Relaxed structures: Ti2In5

The amount of Zr in Ti2In5 was varied, by putting it in place of one Ti atom in cells of 28 and 14 atoms. In each cell the atoms and the lattice relaxed.

Ti2In5 (P4/mbm), relaxed in BLYP (VASP):
{"group": "P4/mbm", "cell": {"a": 10.338, "c": 3.065}, "sites": [["In", "2c", 0, 0.5, 0.5], ["In", "8j", 0.0658, 0.2077, 0.5], ["Ti", "4g", 0.1781, 0.6781, 0]]}

Ti2In5 (P4/mbm), relaxed in r2SCAN+D3(BJ) (our DFT code):
{"group": "P4/mbm", "cell": {"a": 9.96, "c": 2.974}, "sites": [["In", "2c", 0, 0.5, 0.5], ["In", "8j", 0.0635, 0.2073, 0.5], ["Ti", "4g", 0.1792, 0.6792, 0]]}

Zr substituting for Ti in Ti2In5 (P4/mbm), 12.5% Zr, relaxed in r2SCAN (our DFT code):
{"group": "Amm2", "cell": {"a": 6.008, "b": 14.237, "c": 14.253}, "sites": [["In", "4c", 0.2502, 0, 0.0004], ["In", "4c", 0.2525, 0, 0.4974], ["In", "8f", 0.2498, 0.114, 0.1779], ["In", "8f", 0.2501, 0.1778, 0.3857], ["In", "8f", 0.2515, 0.1795, 0.613], ["In", "8f", 0.2524, 0.1162, 0.8244], ["Ti", "2a", 0, 0, 0.32], ["Ti", "2b", 0.5, 0, 0.3202], ["Ti", "2b", 0.5, 0, 0.6791], ["Ti", "4d", 0, 0.1788, 0.0003], ["Ti", "4e", 0.5, 0.1789, 0.0002], ["Zr", "2a", 0, 0, 0.6799]]}

Zr substituting for Ti in Ti2In5 (P4/mbm), 12.5% Zr, relaxed in PBEsol (our DFT code):
{"group": "Amm2", "cell": {"a": 5.965, "b": 14.091, "c": 14.109}, "sites": [["In", "4c", 0.2502, 0, 0.0004], ["In", "4c", 0.2526, 0, 0.4974], ["In", "8f", 0.2499, 0.1142, 0.1781], ["In", "8f", 0.2501, 0.178, 0.3855], ["In", "8f", 0.2515, 0.1796, 0.6133], ["In", "8f", 0.2523, 0.1163, 0.8241], ["Ti", "2a", 0, 0, 0.3202], ["Ti", "2b", 0.5, 0, 0.3203], ["Ti", "2b", 0.5, 0, 0.6788], ["Ti", "4d", 0, 0.1786, 0.0003], ["Ti", "4e", 0.5, 0.1786, 0.0003], ["Zr", "2a", 0, 0, 0.6797]]}

Zr substituting for Ti in Ti2In5 (P4/mbm), 12.5% Zr, relaxed in r2SCAN+D3(BJ) (our DFT code):
{"group": "Amm2", "cell": {"a": 5.976, "b": 14.141, "c": 14.155}, "sites": [["In", "4c", 0.2502, 0, 0.0004], ["In", "4c", 0.2526, 0, 0.4974], ["In", "8f", 0.2498, 0.1143, 0.178], ["In", "8f", 0.2501, 0.1778, 0.3854], ["In", "8f", 0.2515, 0.1796, 0.6134], ["In", "8f", 0.2524, 0.1166, 0.8242], ["Ti", "2a", 0, 0, 0.3199], ["Ti", "2b", 0.5, 0, 0.3201], ["Ti", "2b", 0.5, 0, 0.6792], ["Ti", "4d", 0, 0.1789, 0.0003], ["Ti", "4e", 0.5, 0.1789, 0.0002], ["Zr", "2a", 0, 0, 0.68]]}

Zr substituting for Ti in Ti2In5 (P4/mbm), 12.5% Zr, relaxed in HSE06 (our DFT code):
{"group": "Amm2", "cell": {"a": 5.982, "b": 14.249, "c": 14.265}, "sites": [["In", "4c", 0.2501, 0, 0.0005], ["In", "4c", 0.2524, 0, 0.4973], ["In", "8f", 0.2498, 0.1138, 0.1782], ["In", "8f", 0.2499, 0.178, 0.386], ["In", "8f", 0.2513, 0.1796, 0.6128], ["In", "8f", 0.2523, 0.1159, 0.8242], ["Ti", "2a", 0, 0, 0.3201], ["Ti", "2b", 0.5, 0, 0.3204], ["Ti", "2b", 0.5, 0, 0.6789], ["Ti", "4d", 0, 0.1787, 0.0001], ["Ti", "4e", 0.5, 0.1788, 0.0002], ["Zr", "2a", 0, 0, 0.6796]]}

Zr substituting for Ti in Ti2In5 (P4/mbm), 25% Zr, relaxed in r2SCAN (our DFT code):
14
Lattice="0 0 3.0179 10.1131 0.013 0 0.013 10.1131 0" pbc="T T T"
Ti 3.26 1.814 0
Ti 8.291 3.241 0
Zr 1.827 6.877 0
Ti 6.877 8.323 0
In 5.066 0.016 1.509
In 8.008 0.66 1.509
In 0.644 2.104 1.509
In 5.71 2.958 1.509
In 2.966 4.361 1.509
In 10.068 5.018 1.509
In 7.167 5.707 1.509
In 4.502 7.174 1.509
In 9.424 8.029 1.509
In 2.123 9.552 1.509

Zr substituting for Ti in Ti2In5 (P4/mbm), 25% Zr, relaxed in PBEsol (our DFT code):
14
Lattice="0 0 2.9954 10.0104 0.0136 0 0.0136 10.0104 0" pbc="T T T"
Ti 3.229 1.795 0
Ti 8.207 3.209 0
Zr 1.808 6.806 0
Ti 6.807 8.241 0
In 5.014 0.015 1.498
In 7.93 0.653 1.498
In 0.637 2.08 1.498
In 5.651 2.931 1.498
In 2.939 4.32 1.498
In 9.968 4.969 1.498
In 7.092 5.649 1.498
In 4.454 7.098 1.498
In 9.332 7.951 1.498
In 2.1 9.452 1.498

Zr substituting for Ti in Ti2In5 (P4/mbm), 25% Zr, relaxed in BLYP (VASP):
14
Lattice="0 0 3.0902 10.4269 0.0206 0 0.0206 10.4269 0" pbc="T T T"
Ti 3.371 1.861 0
Ti 8.557 3.354 0
Zr 1.875 7.079 0
Ti 7.085 8.595 0
In 5.232 0.029 1.545
In 8.262 0.705 1.545
In 0.686 2.165 1.545
In 5.909 3.059 1.545
In 3.055 4.48 1.545
In 10.377 5.174 1.545
In 7.389 5.91 1.545
In 4.624 7.413 1.545
In 9.704 8.279 1.545
In 2.21 9.827 1.545

Zr substituting for Ti in Ti2In5 (P4/mbm), 25% Zr, relaxed in r2SCAN+D3(BJ) (our DFT code):
14
Lattice="0 0 3.0024 10.0457 0.0109 0 0.0109 10.0457 0" pbc="T T T"
Ti 3.236 1.803 0
Ti 8.233 3.216 0
Zr 1.816 6.834 0
Ti 6.832 8.264 0
In 5.03 0.013 1.501
In 7.958 0.651 1.501
In 0.635 2.087 1.501
In 5.668 2.94 1.501
In 2.95 4.334 1.501
In 10.001 4.983 1.501
In 7.116 5.664 1.501
In 4.474 7.118 1.501
In 9.363 7.978 1.501
In 2.101 9.492 1.501

Zr substituting for Ti in Ti2In5 (P4/mbm), 25% Zr, relaxed in HSE06 (our DFT code):
14
Lattice="0 0 3.0044 10.1235 0.0145 0 0.0145 10.1235 0" pbc="T T T"
Ti 3.261 1.816 0
Ti 8.302 3.247 0
Zr 1.827 6.882 0
Ti 6.885 8.33 0
In 5.073 0.018 1.502
In 8.018 0.666 1.502
In 0.648 2.107 1.502
In 5.72 2.963 1.502
In 2.968 4.363 1.502
In 10.078 5.024 1.502
In 7.176 5.717 1.502
In 4.503 7.186 1.502
In 9.432 8.037 1.502
In 2.131 9.557 1.502
